Computed properties of Pt4AlGa7 (P-43m)

Pt4AlGa7 was modelled from PtGa2 (Fm-3m) by replacing 12.5% of the Ga by Al in an ordered pattern.

How was it computed?
Structure relaxed by PBEsol in our DFT code. Relaxed separately: the machine-learned potential MACE-MPA-0 and r2SCAN (our DFT code).

Computing times, on virtual CPUs of a shared Intel Xeon (Granite Rapids) server
Method | k-points | Work | Runs | Total CPU time
PBEsol (our DFT code) | 5×5×5 | 5 cells of 12 atoms, relaxed, some with phonons and elastic constants | 68 | 84 min
r2SCAN (our DFT code) | 5×5×5 | 5 cells of 12 atoms, relaxed, some with phonons and elastic constants | 44 | 95 min
MACE-MPA-0 | n/a | 5 cells of 12 atoms, relaxed, some with phonons and elastic constants | 51 | 2.5 min
This crystal was computed as one of a series. A total includes any relaxation, mostly from another method's geometry, and further runs for band edges, spin states, other properties or references, whose cells and meshes can differ.

PBEsol: This metal's shear constants change too much with the k-mesh or smearing to give. The density of states is a broadened average over interpolated bands, and can be 20% or more from the value at the Fermi level itself.

Where are the atoms?
The crystal is cubic (P-43m). Its primitive cell in POSCAR format:
Pt4AlGa7
1.0
0 0 5.9129
5.9129 0 0
0 5.9129 0
Al Ga Pt
1 7 4
Direct
0.75 0.75 0.75
0.75 0.25 0.25
0.25 0.75 0.25
0.25 0.25 0.75
0.25 0.25 0.25
0.25 0.75 0.75
0.75 0.25 0.75
0.75 0.75 0.25
0.9982 0.9982 0.9982
0.9982 0.5018 0.5018
0.5018 0.9982 0.5018
0.5018 0.5018 0.9982

What is known of its stability?
At 0 K, PBEsol finds no imaginary vibration at the zone centre, though local-orbital PBEsol in the program CP2K finds it unstable, with imaginary vibration at the zone centre (down to 127i cm⁻¹). Its PBEsol energy of mixing from PtGa2 and PtAl2 in the Fm-3m structure is −3 meV/atom.

What does the calculation predict?
Property | PBEsol | MACE-MPA-0 | r2SCAN
Formation energy (eV/atom) | −0.623 | −0.639 | −0.681
Volume per atom (Å³) | 17.23 | 17.98 | 17.34
Bulk modulus (GPa) | 136 | 93 | 138
Density of states within 0.4 eV of E_F (states/eV per atom) | 0.34 | n/a | 0.31

It has no band gap in PBEsol, and the states at the Fermi level are mainly Ga p and Pt d. With 7×7×7 k-points in place of 5×5×5, PBEsol gives a density of states within 0.4 eV of E_F of 0.38 states/eV per atom.